Relaxed structures: Ti3MoS8

A uniaxial stress strained Ti3MoS8 along [11-20]. Positive strain is tensile. The atoms and the rest of the lattice relaxed, so that the only stress is the imposed one.

Ti3MoS8 (P-6m2), +0.8% uniaxial strain along [11-20], relaxed in PBE+D3(BJ) (VASP):
{"group": "Amm2", "cell": {"a": 23.464, "b": 3.284, "c": 5.629}, "sites": [["Mo", "2b", 0.5, 0, 0.0002], ["S", "4c", 0.0644, 0, 0.3346], ["S", "4c", 0.1852, 0, 0.999], ["S", "4c", 0.3139, 0, 0.9988], ["S", "4c", 0.4351, 0, 0.3341], ["Ti", "2a", 0, 0, 0.0002], ["Ti", "4c", 0.2493, 0, 0.3333]]}

Ti3MoS8 (P-6m2), +1.6% uniaxial strain along [11-20], relaxed in PBE+D3(BJ) (VASP):
{"group": "Amm2", "cell": {"a": 23.437, "b": 3.31, "c": 5.614}, "sites": [["Mo", "2b", 0.5, 0, 0.0004], ["S", "4c", 0.0643, 0, 0.3359], ["S", "4c", 0.1852, 0, 0.998], ["S", "4c", 0.3139, 0, 0.9975], ["S", "4c", 0.4351, 0, 0.3349], ["Ti", "2a", 0, 0, 0.0005], ["Ti", "4c", 0.2493, 0, 0.3333]]}

Ti3MoS8 (P-6m2), +2.4% uniaxial strain along [11-20], relaxed in PBE+D3(BJ) (VASP):
{"group": "Amm2", "cell": {"a": 23.41, "b": 3.336, "c": 5.599}, "sites": [["Mo", "2b", 0.5, 0, 0.0007], ["S", "4c", 0.0643, 0, 0.3372], ["S", "4c", 0.1852, 0, 0.997], ["S", "4c", 0.3138, 0, 0.9961], ["S", "4c", 0.4351, 0, 0.3358], ["Ti", "2a", 0, 0, 0.0007], ["Ti", "4c", 0.2493, 0, 0.3332]]}

Ti3MoS8 (P-6m2), +2.4% uniaxial strain along [11-20], other dimensions held, relaxed in PBE+D3(BJ) (VASP):
{"group": "Amm2", "cell": {"a": 23.493, "b": 3.336, "c": 5.643}, "sites": [["Mo", "2b", 0.5, 0, 0.0004], ["S", "4c", 0.064, 0, 0.3361], ["S", "4c", 0.1854, 0, 0.9979], ["S", "4c", 0.3134, 0, 0.9972], ["S", "4c", 0.4355, 0, 0.335], ["Ti", "2a", 0, 0, 0.0005], ["Ti", "4c", 0.2492, 0, 0.3333]]}
